Relaxed structures: CdIn2SeTe3

One point defect at a time was put into CdIn2SeTe3: In-on-Se antisite; Te-on-Cd antisite; In vacancy (site 1 of 2). The perfect cell has 35 atoms. Its lattice was held, and the atoms relaxed.

CdIn2SeTe3 (P1), relaxed in PBEsol:
35
Lattice="9.1926 -3.037 -6.1111 -3.0067 -9.2232 -6.096 2.8464 9.2856 -6.0832" pbc="T T T"
In 5.983 -2.885 -15.17
Te 7.796 -4.623 -13.898
Te 7.697 1.543 -13.89
Se 4.381 -1.318 -13.795
Cd 6.091 -6.101 -12.205
In 3.061 -2.913 -12.189
Cd 5.993 0.065 -12.197
In 9.111 3.263 -12.193
Te 4.879 -10.475 -10.482
Te 7.531 -7.792 -10.469
Te 4.78 -4.308 -10.474
Te 7.432 -1.625 -10.461
Te 4.682 1.858 -10.466
Te 7.334 4.541 -10.452
Te 1.283 -1.635 -10.449
In 3.038 -6.004 -9.078
In 2.939 0.162 -9.07
In 9.088 0.172 -9.082
Te -1.298 -7.752 -7.795
Te 4.752 -1.576 -7.799
Te 4.653 4.59 -7.791
Se 1.436 -4.437 -7.704
Se 7.585 -4.427 -7.716
Se 1.337 1.729 -7.696
Se 7.486 1.739 -7.708
In 0.116 -6.032 -6.098
Cd 3.048 -3.054 -6.105
In 0.017 0.134 -6.09
In 6.166 0.144 -6.101
Cd 2.949 3.112 -6.097
Cd 2.85 9.278 -6.089
Te 1.737 -1.261 -4.375
Te 4.389 1.422 -4.361
Te 1.638 4.905 -4.366
In -0.006 -2.957 -2.979

A neutral In-on-Se antisite in CdIn2SeTe3 (P1), 35-atom cell, relaxed in r2SCAN:
35
Lattice="9.3577 -3.0959 -6.182 -3.0589 -9.3915 -6.1692 2.8887 9.4637 -6.166" pbc="T T T"
In 6.114 -3.063 -15.382
Te 7.907 1.551 -14.052
Te 7.895 -4.761 -14.016
Se 4.574 -1.457 -13.988
In 3.203 -2.996 -12.371
Cd 6.183 -0.032 -12.406
Cd 6.219 -6.296 -12.298
In 9.121 -2.824 -12.295
In 9.238 3.335 -12.341
Te 4.866 1.867 -10.822
Te 1.447 -1.637 -10.695
Te 7.443 4.711 -10.698
Te 4.921 -10.793 -10.646
Te 4.858 -4.466 -10.611
Te 10.865 1.979 -10.475
Te 7.418 -1.631 -10.414
In 2.981 0.368 -9.377
In 3.151 -6.171 -9.177
In 9.167 0.151 -9.136
Te -1.374 -7.841 -7.888
Te 4.661 -1.453 -7.876
Te 4.752 4.694 -7.867
Se 1.53 -4.592 -7.839
Se 7.769 -4.615 -7.771
Se 7.623 1.699 -7.687
In 1.391 1.944 -7.696
In 0.184 -6.174 -6.24
Cd 3.006 -3.026 -6.216
In 6.229 0.094 -6.155
Cd 2.936 9.4 -6.208
Cd 3.09 3.476 -5.965
Te 1.575 -1.289 -4.507
Te -1.554 -4.908 -4.415
Te 4.5 1.507 -4.437
In 0.029 -3.046 -2.992

A neutral In-on-Se antisite in CdIn2SeTe3 (P1), 35-atom cell, relaxed in PBEsol:
35
Lattice="9.1926 -3.037 -6.1111 -3.0067 -9.2232 -6.096 2.8464 9.2856 -6.0832" pbc="T T T"
In 6.025 -3.035 -15.174
Te 7.831 -4.749 -13.877
Te 7.799 1.437 -13.854
Se 4.47 -1.406 -13.823
In 8.986 -2.68 -12.251
Cd 6.111 -6.171 -12.152
In 3.143 -2.969 -12.196
Cd 6.064 -0.081 -12.188
Cd -0.092 -0.03 -12.189
In 9.111 3.252 -12.163
Te 4.848 1.844 -10.6
Te 4.914 -10.574 -10.457
Te 1.375 -1.692 -10.486
Te 7.277 4.568 -10.521
Te 4.84 -4.363 -10.424
Te 7.289 -1.688 -10.238
In 2.836 0.418 -9.204
In 3.079 -6.08 -9.076
In 9.04 0.128 -9.026
In 1.098 2.222 -7.875
Te -1.292 -7.778 -7.798
Se 1.464 -4.475 -7.757
Te 4.588 -1.437 -7.827
Te 4.718 4.555 -7.825
Se 7.598 -4.472 -7.699
Se 7.48 1.704 -7.62
In 0.207 -6.094 -6.134
Cd 2.977 -2.98 -6.143
In 6.13 0.088 -6.072
Cd 2.984 3.347 -5.99
Te 1.599 -1.187 -4.491
Te 4.352 1.436 -4.377
Te -1.549 -4.845 -4.307
Te 1.586 4.983 -4.206
In 0.063 -2.94 -2.964

A neutral Te-on-Cd antisite in CdIn2SeTe3 (P1), 35-atom cell, relaxed in r2SCAN:
35
Lattice="9.3577 -3.0959 -6.182 -3.0589 -9.3915 -6.1692 2.8887 9.4637 -6.166" pbc="T T T"
In 6.044 -2.91 -15.299
Te 7.695 1.531 -14.085
Te 7.897 -4.61 -14.034
Se 4.433 -1.364 -13.901
Cd 6.231 -6.198 -12.362
In 9.19 3.251 -12.423
In 3.092 -2.954 -12.318
Cd 6.054 0.056 -12.3
Te 11.737 5.785 -11.933
Te 7.747 -7.918 -10.698
Te 4.801 -4.435 -10.653
Te 7.533 4.709 -10.657
Te 4.953 -10.686 -10.569
Te 7.664 -1.564 -10.615
Te 4.741 1.945 -10.65
Te 1.492 -1.719 -10.329
In 3.078 -6.11 -9.192
In 9.382 0.171 -9.182
In 3.094 0.28 -9.142
Se 7.473 -4.684 -8.051
Te -1.212 -7.79 -7.958
Te 4.878 -1.498 -7.858
Te 4.656 4.79 -7.853
Se 1.587 -4.502 -7.765
Se 1.42 1.743 -7.753
Se 7.743 1.746 -7.825
In 0.153 -6.123 -6.278
Cd 3.159 -3.032 -6.183
In 0.026 0.171 -6.166
In 6.347 0.242 -6.218
Cd 3.008 3.191 -6.155
Te 1.712 -1.295 -4.462
Te 4.535 1.471 -4.466
Te 1.603 5.027 -4.532
In -0.03 -3.013 -3.095

A neutral Te-on-Cd antisite in CdIn2SeTe3 (P1), 35-atom cell, relaxed in PBEsol:
35
Lattice="9.1926 -3.037 -6.1111 -3.0067 -9.2232 -6.096 2.8464 9.2856 -6.0832" pbc="T T T"
In 5.93 -2.842 -15.113
Te 7.786 -4.577 -13.907
Te 7.615 1.449 -13.947
Se 4.298 -1.28 -13.755
In 9.062 3.218 -12.278
Cd 6.116 -6.089 -12.217
In 3.035 -2.905 -12.152
Cd 5.953 0.052 -12.161
Te 11.529 5.701 -11.776
Te 7.56 -7.821 -10.544
Te 4.78 -4.321 -10.478
Te 7.476 -1.588 -10.461
Te 4.729 1.945 -10.488
Te 7.36 4.574 -10.492
Te 4.922 -10.425 -10.374
Te 1.41 -1.739 -10.146
In 3.021 -6.007 -9.085
In 9.207 0.166 -9.083
In 3.055 0.261 -9.033
Se 7.327 -4.535 -8.015
Te -1.17 -7.722 -7.898
Te 4.848 -1.525 -7.791
Se 7.567 1.759 -7.762
Te 4.632 4.636 -7.786
Se 1.51 -4.372 -7.71
Se 1.371 1.759 -7.695
In 0.148 -6.029 -6.201
Cd 3.111 -2.986 -6.122
In 0.03 0.162 -6.101
In 6.223 0.251 -6.109
Cd 2.967 3.123 -6.076
Te 1.745 -1.241 -4.389
Te 1.636 4.966 -4.442
Te 4.374 1.395 -4.34
In -0.016 -2.968 -3.07

A neutral In vacancy (site 1 of 2) in CdIn2SeTe3 (P1), 35-atom cell, relaxed in r2SCAN:
34
Lattice="9.3577 -3.0959 -6.182 -3.0589 -9.3915 -6.1692 2.8887 9.4637 -6.166" pbc="T T T"
In 6.336 -2.995 -15.154
Te 7.84 1.598 -13.96
Se 4.687 -1.428 -13.859
Te 8.237 -4.919 -13.76
In 3.139 -2.94 -12.361
Cd 6.228 -6.365 -12.273
Cd -0.113 0.03 -12.343
In 9.254 3.368 -12.294
Cd 6.233 0.016 -12.188
Te 4.78 -4.506 -10.672
Te 5.022 -10.742 -10.574
Te 7.698 -8.063 -10.564
Te 1.472 -1.55 -10.598
Te 4.804 1.921 -10.647
Te 7.579 4.844 -10.558
Te 7.472 -1.708 -10.348
In 3.11 -6.216 -9.167
In 9.214 0.126 -9.182
In 3.01 0.363 -9.155
Te 4.624 4.979 -7.995
Te -1.34 -7.893 -7.902
Te 4.834 -1.499 -7.898
Se 1.553 -4.639 -7.741
Se 7.713 -4.519 -7.744
Se 7.674 1.689 -7.722
Se 1.418 1.623 -7.65
Cd 2.971 3.26 -6.363
In 0.133 -6.211 -6.179
Cd 3.038 -2.98 -6.211
In 6.337 0.098 -6.106
Te 0.627 -1.103 -5.421
Te 4.498 1.536 -4.558
Te 1.579 4.97 -4.417
In -0.176 -2.877 -3.215

A neutral In vacancy (site 1 of 2) in CdIn2SeTe3 (P1), 35-atom cell, relaxed in PBEsol:
34
Lattice="9.1926 -3.037 -6.1111 -3.0067 -9.2232 -6.096 2.8464 9.2856 -6.0832" pbc="T T T"
In 6.22 -2.987 -14.991
Te 7.768 1.495 -13.807
Te 8.132 -4.902 -13.688
Se 4.589 -1.369 -13.726
In 3.097 -2.897 -12.21
Cd -0.109 0.026 -12.178
Cd 6.138 -6.258 -12.147
In 9.077 3.325 -12.136
Cd 6.133 -0.014 -12.035
Te 4.767 -4.403 -10.515
Te 4.789 1.91 -10.48
Te 4.979 -10.512 -10.409
Te 7.522 -7.952 -10.403
Te 1.413 -1.568 -10.429
Te 7.343 4.729 -10.415
Te 7.335 -1.751 -10.204
In 9.055 0.123 -9.058
In 3.074 -6.119 -9.05
In 2.978 0.343 -9.028
Te 4.559 4.834 -7.909
Te -1.278 -7.803 -7.83
Te 4.807 -1.535 -7.846
Se 1.491 -4.513 -7.691
Se 7.536 -4.373 -7.677
Se 7.497 1.712 -7.664
Se 1.356 1.596 -7.526
Cd 2.924 3.217 -6.235
In 0.136 -6.098 -6.098
Cd 2.946 -2.872 -6.13
In 6.227 0.094 -6.033
Te 0.626 -0.994 -5.398
Te 4.368 1.467 -4.46
Te 1.594 4.96 -4.281
In -0.159 -2.789 -3.211
